Na3LiC2O6 (P-6m2)

Na3LiC2O6 was derived from Na2CO3 (P63/mmc) by replacing 25% of the Na by Li in an ordered pattern.

Method
Structure relaxed by HSE06 in our DFT code. Also run on that structure: G0W0@HSE06 (VASP). Relaxed separately: r2SCAN (our DFT code).

Computing times, on virtual CPUs of a shared Intel Xeon server
Method | k-points | One run
HSE06 (our DFT code) | 5×5×4 | 4.4 min on 2 CPUs
HSE06 (VASP) | 3×3×3 | not given
r2SCAN (our DFT code) | 5×5×4 | 72 s on 1 CPU
mBJ (VASP) | 5×5×4 | not given
mTASK (VASP) | 5×5×4 | not given
DD-r2SCANH (VASP) | 3×3×2 | not given
G0W0@HSE06 (VASP) | 3×3×2 | not given
evGW0@PBEsol (VASP) | 3×3×2 | not given
G0W0+BSE (VASP) | 7×7×5 | not given
One run is the wall time to compute the 12-atom cell from scratch, at fixed geometry with those k-points, plus any analysis of its bands, orbitals and charges, which differs between methods. One run of DD-r2SCANH (VASP) leaves out the run for its permittivity. Semilocal runs correct the energies, forces and stresses of HSE06 (VASP) for a coarse k-mesh, and a single run's time leaves them out. The time of a method with +BSE in its name includes its semilocal bands and screening, but not the run whose gap it borrows.

A machine-learned potential finds that this structure, once disturbed, distorts and gains at least 74 meV per atom. The G0W0@HSE06 gap is rough, as its basis and k-mesh aren't fully converged. The formation energy's elemental references include diamond-cubic C.

Properties
Band gap (eV): HSE06 gives 4.87, G0W0@HSE06 gives 6.43, r2SCAN gives 3.86
Formation energy (eV/atom): HSE06 gives −1.751, r2SCAN gives −1.833
Volume per atom (Å³): HSE06 gives 12.17, r2SCAN gives 11.91
Harmonic-mean electron mass (m_e): r2SCAN gives 0.667

In HSE06 the gap is direct; the valence edge is mainly O p; the conduction edge is mainly O s and Na s. The self-consistent evGW0@PBEsol in the program VASP gives a band gap of 6.21 eV. Excitons were added by the Bethe-Salpeter equation (G0W0+BSE, in VASP), on PBEsol bands moved rigidly to the gap of G0W0@HSE06. In tests, such excitons' binding energies lay up to 35% above those of published calculations. The ions are held still. In a polar crystal their screening weakens the real binding, at times severalfold if it is well under 1 eV. The equation's k-mesh and limited bands can put its refractive index 5% off, or 10% near the absorption edge. Too narrow a borrowed gap puts the excitons too low by as much, and an index too high. In G0W0+BSE, the lowest direct exciton's binding energy is 1.76 eV and the mean refractive index at 589 nm is 1.52. The binding energy counts from the smallest direct gap, and that exciton is dark or weak.

Stability
At 0 K, PBEsol in our DFT code finds it unstable, with imaginary vibration at the zone centre (down to 224i cm⁻¹).

Structure
data_Na3LiC2O6
_symmetry_space_group_name_H-M 'P-6m2'
_symmetry_Int_Tables_number 187
_cell_length_a 5.146
_cell_length_b 5.146
_cell_length_c 6.369
_cell_angle_alpha 90
_cell_angle_beta 90
_cell_angle_gamma 120
loop_
_atom_site_label
_atom_site_fract_x
_atom_site_fract_y
_atom_site_fract_z
C1 0.6667 0.3333 0
C2 0.3333 0.6667 0.5
O1 0.3797 0.1899 0
O2 0.1899 0.3797 0.5
Li1 0.3333 0.6667 0
Na1 0.6667 0.3333 0.5
Na2 0 0 0.2503